Relaxed structures: SnSiO4

In SnSiO4, every Sn atom was replaced by Ti, Ge or Zr. Each began in the structure of SnSiO4, and the atoms and the lattice relaxed within its symmetry.

SnSiO4 (P21/c), unstable to distortion according to a learned potential, relaxed in r2SCAN:
{"group": "P2_1/c", "cell": {"a": 4.78, "b": 4.736, "c": 4.831, "beta": 96.0}, "sites": [["O", "4e", 0.1407, 0.182, 0.7039], ["O", "4e", 0.3206, 0.6432, 0.618], ["Si", "2a", 0, 0, 0], ["Sn", "2d", 0.5, 0, 0.5]]}

SnSiO4 (P21/c), unstable to distortion according to a learned potential, relaxed in PBEsol:
{"group": "P2_1/c", "cell": {"a": 4.794, "b": 4.745, "c": 4.841, "beta": 95.93}, "sites": [["O", "4e", 0.1406, 0.1826, 0.7043], ["O", "4e", 0.3211, 0.6425, 0.6177], ["Si", "2a", 0, 0, 0], ["Sn", "2d", 0.5, 0, 0.5]]}

TiSiO4 (P21/c), relaxed in r2SCAN:
{"group": "P2_1/c", "cell": {"a": 5.209, "b": 4.388, "c": 5.161, "beta": 113.23}, "sites": [["O", "4e", 0.1352, 0.2076, 0.3308], ["O", "4e", 0.3271, 0.6742, 0.6292], ["Si", "2a", 0, 0, 0], ["Ti", "2d", 0.5, 0, 0.5]]}

GeSiO4 (P21/c), relaxed in r2SCAN:
{"group": "P2_1/c", "cell": {"a": 4.572, "b": 4.558, "c": 4.575, "beta": 92.09}, "sites": [["Ge", "2d", 0.5, 0, 0.5], ["O", "4e", 0.1462, 0.1633, 0.6715], ["O", "4e", 0.3351, 0.6494, 0.6404], ["Si", "2a", 0, 0, 0]]}

ZrSiO4 (P21/c), unstable to distortion according to a learned potential, relaxed in r2SCAN:
{"group": "P2_1/c", "cell": {"a": 5.299, "b": 4.58, "c": 5.28, "beta": 109.81}, "sites": [["O", "4e", 0.1275, 0.2237, 0.3097], ["O", "4e", 0.3147, 0.656, 0.6117], ["Si", "2a", 0, 0, 0], ["Zr", "2d", 0.5, 0, 0.5]]}

GeSiO4 (P21/c), held on the lattice of SnSiO4, relaxed in r2SCAN:
{"group": "P2_1/c", "cell": {"a": 4.78, "b": 4.736, "c": 4.831, "beta": 96.0}, "sites": [["Ge", "2d", 0.5, 0, 0.5], ["O", "4e", 0.1408, 0.1768, 0.6806], ["O", "4e", 0.3354, 0.6532, 0.6416], ["Si", "2a", 0, 0, 0]]}

GeSiO4 (P21/c), held on the lattice of SnSiO4, relaxed in PBEsol:
{"group": "P2_1/c", "cell": {"a": 4.794, "b": 4.745, "c": 4.841, "beta": 95.93}, "sites": [["Ge", "2d", 0.5, 0, 0.5], ["O", "4e", 0.1415, 0.1774, 0.6831], ["O", "4e", 0.3347, 0.6531, 0.6402], ["Si", "2a", 0, 0, 0]]}
